Tetragonal Cs6CdZnBr10 from first principles

The starting structure is that of Cs3CdBr5 (I4/mcm), with half of the Cd replaced by Zn in one ordered arrangement.

PBE: plane-wave DFT (VASP), gave the structure
HSE06@PBE: hybrid DFT (GPAW), at the PBE geometry
PET-OMAD-S: machine-learned potential, relaxed for itself

Computing times, on virtual CPUs of a shared server
Method | k-points | One run
PBE (VASP) | 3×3×3 | not given
HSE06@PBE (GPAW) | 2×2×2 | 3.4 min on 8 CPUs
PET-OMAD-S | n/a | under 1 s on 1 CPU
One run is the wall time to compute the 18-atom cell from scratch, at fixed geometry with those k-points, plus any analysis of its bands, orbitals and charges, which differs between methods.

The formation energy's elemental references include the Br2 molecule.

data_Cs6CdZnBr10
_symmetry_space_group_name_H-M 'I-42m'
_symmetry_Int_Tables_number 121
_cell_length_a 9.889
_cell_length_b 9.889
_cell_length_c 15.793
_cell_angle_alpha 90
_cell_angle_beta 90
_cell_angle_gamma 90
loop_
_atom_site_label
_atom_site_fract_x
_atom_site_fract_y
_atom_site_fract_z
Zn1 0 0 0.5
Br1 0.3607 0.3607 0.0931
Br2 0.1485 0.8515 0.1006
Br3 0 0.5 0.25
Cd1 0 0 0
Cs1 0.1623 0.1623 0.2485
Cs2 0 0.5 0

Zn has 4 Br at 2.44 Å; Cd has 4 Br at 2.62 Å.

Method | Band gap (eV) | Formation energy (eV/atom) | Volume per atom (Å³) | Bulk modulus (GPa)
PBE | 3.26 | −1.617 | 42.90 | n/a
HSE06@PBE | 4.42 | n/a | n/a | n/a
PET-OMAD-S | n/a | −1.631 | 38.47 | 11

In PBE the gap is nearly direct; the valence edge is mainly Br p.

At 0 K, PET-OMAD-S finds no imaginary vibration at the zone centre.